Crystal record: HgZn2Se3 (Immm)

This crystal was derived from MgCd2Te3 (Immm; itself made from CdTe by substitution) by replacing Te by Se, then replacing Cd by Zn, then replacing Mg by Hg.

VASP relaxed the cell in PBEsol, with PBE PAW potentials (Zn, Se, Hg), a 450 eV cutoff, Gaussian smearing of 0.1 eV. A copy was also relaxed with the machine-learned potential MACE-MPA-0.

Computing times, on virtual CPUs of a shared server
Method | k-points | One run
PBEsol (VASP) | 9×9×9 | 3.4 min on 1 CPU
MACE-MPA-0 | n/a | under 1 s on 1 CPU
One run is the wall time to compute the 6-atom cell from scratch, at fixed geometry with those k-points, plus any analysis of its bands, orbitals and charges, which differs between methods.

A machine-learned potential finds that this structure, once disturbed, distorts and gains at least 119 meV per atom. The density of states is a broadened average over interpolated bands, and can be 20% or more from the value at the Fermi level itself.

The crystal is orthorhombic (Immm). Its primitive cell in POSCAR format:
HgZn2Se3
1.0
-3.8173 0 0
0 5.4048 0
1.9086 -2.7024 -5.8138
Hg Zn Se
1 2 3
Direct
0 0 0
0.3329 0.3329 0.6657
0.6671 0.6671 0.3343
0.3175 0.8175 0.635
0.6825 0.1825 0.365
0 0.5 0

At 0 K, local-orbital PBE+D3 in the program CP2K finds it unstable, with imaginary vibration at the zone centre (down to 62i cm⁻¹).

Property | Method and value
Formation energy (eV/atom) | PBEsol gives −0.281, MACE-MPA-0 gives −0.280
Volume per atom (Å³) | PBEsol gives 19.99, MACE-MPA-0 gives 21.30
Bulk modulus (GPa) | MACE-MPA-0 gives 60
Density of states at E_F (states/eV per atom) | PBEsol gives 0.38
Shear modulus (GPa) | MACE-MPA-0 gives 23
Highest phonon at Γ (cm⁻¹) | MACE-MPA-0 gives 159

It has no band gap in PBEsol, and the states at the Fermi level are mainly Se p.